Relaxed structures: TeO2

The amount of P in TeO2 was varied, by putting it in place of one O atom in cells of 48, 24 and 12 atoms. In each cell the atoms and the lattice relaxed.

P substituting for O in TeO2 (P41212), 3.12% P, spin-polarized, relaxed in r2SCAN (our DFT code):
48
Lattice="0.0919 9.7586 0.1038 -9.8482 -0.0905 -0.05 4.9155 -4.7578 7.7469" pbc="T T T"
Te -4.725 0.107 0.009
Te -4.682 5.03 0.046
O -7.792 3.882 0.506
O -3.02 3.788 0.573
O -7.955 8.568 0.593
O -2.972 8.667 0.652
O -4.24 1.34 1.35
O -4.162 6.241 1.382
O 0.733 6.265 1.433
P 0.383 1.513 1.733
Te -7.28 2.749 1.945
Te -2.595 2.605 1.968
Te -7.475 7.39 1.99
Te -2.55 7.449 2.031
O -6.017 4.387 2.411
O -6.263 -0.756 2.455
O -1.157 4.123 2.541
O -1.36 -0.792 2.58
O -3.821 -1.832 3.323
O 1.14 -1.793 3.35
O -3.698 3.163 3.381
O 1.511 3.43 3.482
Te -5.12 -0.224 3.851
Te -0.197 -0.227 3.947
Te -4.974 4.782 3.937
Te -0.085 4.764 3.952
O -6.693 1.113 4.356
O -1.708 1.177 4.403
O -6.617 6.042 4.428
O -1.752 5.996 4.478
O -5.588 3.552 5.215
O -5.62 -1.318 5.3
O -0.54 3.563 5.331
O -0.781 -1.374 5.363
Te -2.357 -2.642 5.799
Te 2.6 -2.532 5.805
Te -2.213 2.327 5.81
Te 2.664 2.332 5.829
O -3.601 0.783 6.272
O 1.304 0.774 6.324
O -3.647 5.441 6.261
O 1.302 5.666 6.376
O 3.674 -3.152 7.213
O 3.781 1.765 7.242
O -1.325 -3.231 7.254
O -1.159 1.78 7.266
Te -4.633 0.22 7.739
Te -4.743 4.854 7.681

P substituting for O in TeO2 (P41212), 3.12% P, spin-polarized, relaxed in PBEsol (our DFT code):
48
Lattice="0.082 9.7804 0.1012 -9.7641 -0.0816 -0.046 4.8763 -4.7722 7.4757" pbc="T T T"
Te -4.739 0.057 0.006
Te -4.7 4.987 0.043
O -7.758 3.792 0.403
O -3.03 3.701 0.465
O -7.915 8.507 0.504
O -2.988 8.59 0.526
O -4.188 1.232 1.401
O -4.09 6.158 1.416
O 0.751 6.182 1.483
P 0.354 1.563 1.692
Te -2.518 2.569 1.911
Te -7.178 2.667 1.868
Te -7.358 7.364 1.938
Te -2.473 7.417 1.945
O -6.14 -0.758 2.302
O -5.954 4.39 2.263
O -1.275 -0.759 2.368
O -1.133 4.16 2.39
O -3.706 -1.821 3.274
O 1.184 -1.771 3.312
O -3.628 3.182 3.341
O 1.512 3.392 3.42
Te -5.008 -0.172 3.72
Te -0.15 -0.167 3.794
Te -4.886 4.844 3.789
Te -0.039 4.814 3.819
O -6.595 1.192 4.133
O -1.671 1.257 4.191
O -6.544 6.147 4.207
O -1.712 6.087 4.262
O -5.571 3.647 5.104
O -0.814 -1.28 5.229
O -5.574 -1.242 5.195
O -0.568 3.643 5.231
Te -2.391 -2.595 5.601
Te 2.534 -2.484 5.609
Te -2.25 2.379 5.629
Te 2.598 2.388 5.618
O -3.623 0.79 5.997
O 1.224 0.776 6.016
O -3.664 5.469 6.002
O 1.232 5.696 6.087
O 3.596 -3.166 7.033
O -1.351 -3.219 7.073
O -1.2 1.785 7.104
O 3.698 1.77 7.063
Te -4.759 4.828 7.439
Te -4.646 0.17 7.48

P substituting for O in TeO2 (P41212), 3.12% P, spin-polarized, relaxed in HSE06 (our DFT code):
48
Lattice="0.0938 9.9048 0.0855 -9.8825 -0.0936 -0.0337 4.9189 -4.8431 7.7896" pbc="T T T"
Te -4.715 0.154 0.017
Te -4.667 5.147 0.041
O -7.873 3.919 0.525
O -3.074 3.834 0.582
O -8.032 8.686 0.612
O -3.029 8.782 0.661
O -4.217 1.358 1.36
O -4.148 6.314 1.396
O 0.763 6.349 1.426
P 0.394 1.499 1.755
Te -2.628 2.678 1.973
Te -7.346 2.821 1.96
Te -7.542 7.529 2.001
Te -2.593 7.593 2.04
O -6.063 4.425 2.434
O -6.318 -0.788 2.496
O -1.179 4.164 2.548
O -1.4 -0.812 2.615
O -3.863 -1.85 3.337
O 1.113 -1.812 3.354
O -3.723 3.227 3.378
O 1.481 3.482 3.465
Te -5.179 -0.272 3.88
Te -5.027 4.809 3.949
Te -0.244 -0.275 3.978
Te -0.12 4.792 3.957
O -6.695 1.117 4.406
O -1.699 1.174 4.454
O -6.625 6.111 4.464
O -1.738 6.071 4.5
O -5.641 3.594 5.22
O -5.685 -1.354 5.315
O -0.579 3.603 5.323
O -0.837 -1.413 5.375
Te -2.352 -2.732 5.834
Te 2.629 -2.617 5.833
Te -2.198 2.32 5.844
Te 2.699 2.331 5.851
O -3.583 0.803 6.346
O -3.634 5.512 6.312
O 1.342 0.799 6.393
O 1.337 5.749 6.431
O 3.723 -3.202 7.225
O 3.829 1.8 7.246
O -1.303 -3.287 7.275
O -1.129 1.805 7.283
Te -4.751 4.952 7.706
Te -4.638 0.251 7.782

P substituting for O in TeO2 (P41212), 6.25% P, spin-polarized, relaxed in r2SCAN (our DFT code):
24
Lattice="-4.8938 4.8263 0.059 -5.0817 -5.0101 -0.167 -0.013 -4.753 7.7432" pbc="T T T"
Te -4.677 0.09 0.021
O -8.084 -1.193 0.472
O -2.903 -0.915 0.546
O -4.279 1.397 1.32
P -4.7 -3.376 1.489
Te -7.697 -2.402 1.856
Te -2.483 -2.155 1.936
O -6.306 -0.841 2.463
O -1.227 -0.602 2.552
O -8.817 -1.897 3.28
O -3.62 -1.615 3.389
Te -5.199 -5.124 3.824
Te -5.194 -0.24 3.856
O -6.763 -3.789 4.289
O -1.886 -3.696 4.303
O -5.804 -6.321 5.169
O -5.7 -1.394 5.246
Te -7.327 -2.744 5.747
Te -2.335 -2.565 5.738
O -8.712 -4.351 6.043
O -3.765 -4.132 6.23
O -1.26 -3.224 7.137
O -6.29 -3.313 7.19
Te -9.823 -4.932 7.473

P substituting for O in TeO2 (P41212), 6.25% P, spin-polarized, relaxed in PBEsol (our DFT code):
24
Lattice="-4.8529 4.839 0.0533 -5.0015 -4.9847 -0.1681 0.0137 -4.7442 7.4482" pbc="T T T"
Te -4.691 0.015 0.013
O -8.009 -1.267 0.351
O -2.893 -1.052 0.402
O -4.214 1.255 1.377
P -4.635 -3.324 1.473
Te -7.513 -2.41 1.786
Te -2.37 -2.235 1.853
O -6.184 -0.78 2.288
O -1.097 -0.57 2.333
O -8.623 -1.844 3.25
O -3.501 -1.569 3.31
Te -5.031 -5.038 3.676
Te -5.059 -0.15 3.704
O -6.625 -3.692 4.06
O -1.823 -3.591 4.06
O -5.737 -6.202 5.04
O -5.643 -1.292 5.107
Te -7.271 -2.667 5.532
Te -2.356 -2.485 5.526
O -8.666 -4.305 5.743
O -3.771 -4.118 5.909
O -1.301 -3.209 6.943
O -6.25 -3.293 6.999
Te -4.753 0.057 7.379

P substituting for O in TeO2 (P41212), 6.25% P, spin-polarized, relaxed in HSE06 (our DFT code):
24
Lattice="-4.9243 4.8973 0.0557 -5.12 -5.0908 -0.1347 -0.0393 -4.8559 7.8363" pbc="T T T"
Te -4.684 0.152 0.037
O -8.193 -1.194 0.534
O -2.98 -0.931 0.591
O -4.271 1.441 1.33
P -4.739 -3.467 1.564
Te -7.792 -2.406 1.891
Te -2.558 -2.152 1.97
O -6.352 -0.896 2.508
O -1.262 -0.648 2.592
O -8.884 -1.916 3.316
O -3.672 -1.636 3.421
Te -5.296 -5.272 3.901
Te -5.279 -0.309 3.914
O -6.814 -3.912 4.398
O -1.906 -3.814 4.384
O -5.895 -6.488 5.207
O -5.779 -1.468 5.278
Te -7.36 -2.846 5.828
Te -2.34 -2.675 5.798
O -8.75 -4.41 6.194
O -3.773 -4.204 6.362
O -1.248 -3.284 7.189
O -6.308 -3.372 7.262
Te -9.891 -4.984 7.583

P substituting for O in TeO2 (P41212), 12.5% P, relaxed in r2SCAN (our DFT code):
12
Lattice="4.9006 0.1782 0.1038 0.181 5.0059 0.1902 0.1573 0.2775 7.9741" pbc="T T T"
O 2.268 4.234 0.864
P 0.404 1.693 1.732
Te 2.657 3.018 2.246
O 3.923 4.471 2.864
O 1.547 3.545 3.723
Te 4.97 5.107 4.337
O 3.184 1.49 4.51
O 4.274 3.826 5.604
Te 2.731 2.54 6.021
O 1.404 0.82 6.398
O 3.788 1.863 7.423
Te 0.361 0.302 7.873

P substituting for O in TeO2 (P41212), 12.5% P, relaxed in PBEsol (our DFT code):
12
Lattice="4.8894 0.1707 0.1001 0.1729 4.9871 0.2159 0.1542 0.3273 7.7097" pbc="T T T"
O 2.264 4.127 0.784
P 0.416 1.693 1.645
Te 2.701 2.946 2.223
O 3.925 4.481 2.746
O 1.546 3.545 3.685
Te 5 5.161 4.225
O 3.228 1.625 4.31
O 4.219 3.932 5.553
Te 2.69 2.622 5.871
O 1.328 0.832 6.09
O 3.718 1.851 7.266
Te 0.514 5.247 7.826

P substituting for O in TeO2 (P41212), 12.5% P, relaxed in AM05 (VASP):
12
Lattice="4.9117 0.1745 0.0945 0.1759 5.0223 0.2258 0.1445 0.3434 7.7611" pbc="T T T"
O 2.254 4.166 0.819
P 0.407 1.703 1.677
Te 2.695 2.982 2.252
O 3.94 4.505 2.768
O 1.549 3.59 3.71
Te 5.004 5.188 4.248
O 3.239 1.638 4.331
O 4.223 3.953 5.56
Te 2.707 2.633 5.895
O 1.348 0.868 6.152
O 3.753 1.884 7.29
Te 0.523 5.327 7.893
